Relaxed structures: SnTe5

In a sheet of SnTe5, every Te atom was replaced by P or Cl. Each began in the structure of SnTe5, and the atoms and the in-plane lattice relaxed within its symmetry.

A sheet of SnTe5, unstable to distortion according to a learned potential, relaxed in PBEsol (GPAW):
12
Lattice="3.8758 0 0 0 12.6539 0 0 0 17.9668" pbc="T T F"
Te 0 1.801 5.339
Te 0 4.526 5.339
Sn 1.938 3.163 7.362
Te 1.938 9.49 7.807
Te 0 7.158 8.231
Te 0 11.823 8.231
Te 1.938 0.831 9.736
Te 1.938 5.496 9.736
Te 0 3.163 10.159
Sn 0 9.49 10.605
Te 1.938 8.128 12.628
Te 1.938 10.853 12.628

A sheet of SnP5, unstable to distortion according to a learned potential, relaxed in PBEsol (GPAW):
12
Lattice="3.1324 0 0 0 9.2607 0 0 0 19.2772" pbc="T T F"
P 0 1.244 4.876
P 0 3.386 4.876
Sn 1.566 2.315 6.823
P 1.566 6.946 9.013
P 1.566 0.816 9.403
P 1.566 3.814 9.403
P 0 5.446 9.874
P 0 8.445 9.874
P 0 2.315 10.264
Sn 0 6.946 12.455
P 1.566 5.875 14.401
P 1.566 8.017 14.401

A sheet of SnP5, unstable to distortion according to a learned potential, relaxed in LDA (CP2K):
12
Lattice="3.1287 0 0 0 9.2079 0 0 0 19.2772" pbc="T T F"
P 0 1.238 4.969
P 0 3.366 4.969
Sn 1.564 2.302 6.903
P 1.564 6.906 8.973
P 1.564 0.812 9.436
P 1.564 3.792 9.436
P 0 5.416 9.841
P 0 8.396 9.841
P 0 2.302 10.304
Sn 0 6.906 12.374
P 1.564 5.842 14.308
P 1.564 7.97 14.308

A sheet of SnCl5, unstable to distortion according to a learned potential, relaxed in PBEsol (GPAW):
12
Lattice="3.6571 0 0 0 13.5686 0 0 0 19.1205" pbc="T T F"
Cl 0 1.908 7.004
Cl 0 4.876 7.004
Sn 1.829 3.392 8.285
Cl 1.829 10.176 8.927
Cl 1.829 1.151 9.498
Cl 1.829 5.633 9.498
Cl 0 7.935 9.622
Cl 0 12.418 9.622
Cl 0 3.392 10.194
Sn 0 10.176 10.836
Cl 1.829 8.692 12.116
Cl 1.829 11.661 12.116

A sheet of SnCl5, unstable to distortion according to a learned potential, relaxed in LDA (CP2K):
12
Lattice="3.6327 0 0 0 13.2902 0 0 0 19.1205" pbc="T T F"
Cl 0 1.817 7.012
Cl 0 4.828 7.012
Sn 1.816 3.323 8.261
Cl 1.816 9.968 8.905
Cl 1.816 1.078 9.527
Cl 1.816 5.567 9.527
Cl 0 7.723 9.593
Cl 0 12.212 9.593
Cl 0 3.323 10.216
Sn 0 9.968 10.86
Cl 1.816 8.462 12.108
Cl 1.816 11.474 12.108
